Relaxed structures: Hf3Se

Films of Hf3Se were cut with (100) or (110) faces. Each has the bulk's composition, and bare surfaces. The in-plane lattice was held at the bulk's, and all atoms relaxed.

The (100) surface of Hf3Se (I-4), 10.8 Å film, relaxed in PBEsol:
32
Lattice="10.8492 0 0 0 5.2817 0 0 0 23.4047" pbc="T T F"
Se 8.64 3.828 6.591
Hf 9.175 1.21 6.792
Hf 4.486 0.168 7.393
Hf 6.326 2.607 7.652
Hf 0.226 4.088 7.853
Se 0.553 1.466 8.256
Hf 3.087 2.674 8.259
Hf 7.436 5.266 8.679
Hf 8.918 2.606 9.392
Se 4.966 4.078 9.553
Hf 2.369 5.251 9.656
Hf 5.237 1.405 10.208
Hf 9.965 5.113 10.541
Hf 1.076 2.744 10.709
Se 7.755 1.192 11.39
Hf 6.963 3.839 11.4
Se 3.095 1.192 12.015
Hf 3.886 3.839 12.005
Hf 9.773 2.744 12.696
Hf 0.884 5.113 12.864
Hf 5.612 1.405 13.197
Hf 8.48 5.251 13.749
Se 5.883 4.078 13.851
Hf 1.932 2.606 14.012
Hf 3.413 5.266 14.725
Se 10.296 1.466 15.149
Hf 7.762 2.674 15.146
Hf 10.623 4.088 15.551
Hf 4.524 2.607 15.752
Hf 6.364 0.168 16.012
Hf 1.674 1.21 16.613
Se 2.209 3.828 16.813

The (110) surface of Hf3Se (I-4), 15.3 Å film, relaxed in PBEsol:
32
Lattice="5.2817 0 0 -2.6408 7.6716 0 0 0 26.8092" pbc="T T F"
Se -1.176 5.932 6.688
Hf 2.665 3.627 6.761
Hf 1.421 6.418 6.873
Hf 1.285 0.925 7.173
Se 3.965 1.419 7.472
Hf 0.176 3.789 8.083
Hf -0.066 6.906 9.338
Hf 2.445 5.278 9.421
Hf 2.502 2.37 9.712
Hf -0.048 0.781 9.825
Hf 0.116 3.998 11.035
Se -1.475 6.313 11.542
Se 4.084 1.898 12.096
Hf 1.187 6.8 12.159
Hf 1.419 1.22 12.486
Hf 2.627 4.093 12.632
Hf -0.014 3.578 14.177
Hf -1.222 6.451 14.324
Hf 3.828 0.872 14.65
Se 1.443 5.773 14.713
Se 1.166 1.359 15.267
Hf 2.757 3.674 15.774
Hf 2.593 6.89 16.984
Hf -0.139 5.301 17.097
Hf -0.196 2.393 17.388
Hf 2.575 0.766 17.471
Hf 2.817 3.883 18.726
Se 1.324 6.253 19.337
Hf -1.356 6.747 19.636
Hf 4.062 1.253 19.937
Hf 0.024 4.044 20.048
Se 1.465 1.74 20.121
